Sn2GeSi (C2)

The starting structure is that of Si (Fd-3m), with 1/2 of the Si replaced by Sn and 1/4 of the Si replaced by Ge in one ordered arrangement.

Method
We optimised the atoms and lattice with plane-wave r2SCAN in our DFT code, keeping the symmetry. For comparison we relaxed it with the hybrid HSE06 (our DFT code) and PBEsol (our DFT code).

Computing times, on virtual CPUs of a shared AMD EPYC server
Method | k-points | One run
r2SCAN (our DFT code) | 7×7×6 | 2.8 min on 1 CPU
PBEsol (our DFT code) | 7×7×6 | 1.9 min on 1 CPU
v2-sregTM (VASP) | 7×7×6 | not given
LAK (VASP) | 7×7×6 | not given
HSEsol (VASP) | 4×4×3 | not given
HSE06 (our DFT code) | 6×6×5 | 2.4 min on 6 CPUs
One run is the wall time to compute the 8-atom cell from scratch, at fixed geometry with those k-points, plus any analysis of its bands, orbitals and charges, which differs between methods.

The hardness isn't simulated, but is estimated as 0.151 times the shear modulus, by Teter's empirical rule. In tests on known covalent crystals, that was typically within 20% of the measured hardness, and at times 50% off. It leaves out the hardening of real samples by alloying, dopants and other defects.

Structure
The crystal is monoclinic (C2). Its primitive cell in POSCAR format:
Sn2GeSi
1.0
4.2947 -4.2956 0.0004
4.2947 4.2956 0.0004
-4.2244 0 5.9975
Si Ge Sn
2 2 4
Direct
0.4991 0.5984 0.3779
0.4016 0.5009 0.6221
0.621 0.2783 0.1279
0.7217 0.379 0.8721
0.128 0.7235 0.1276
0.2765 0.872 0.8724
0.8461 0.994 0.6225
0.006 0.1539 0.3775

Properties
Property | r2SCAN | HSE06 | PBEsol
Band gap (eV) | 0.14 | 0.44 | 0.00
Formation energy (eV/atom) | 0.074 | 0.077 | 0.065
Volume per atom (Å³) | 27.66 | 27.59 | 27.42
Bulk modulus (GPa) | n/a | n/a | 57
Vickers hardness estimate (GPa) | n/a | n/a | 5.3

The tight-binding model GFN1-xTB disagrees on the Vickers hardness estimate, giving 3.8 GPa. r2SCAN+rVV10 in our DFT code has no result, as its electronic state failed the program's own checks.

Stability
At 0 K, r2SCAN finds no imaginary vibration at the zone centre. In r2SCAN it is unstable against its elements.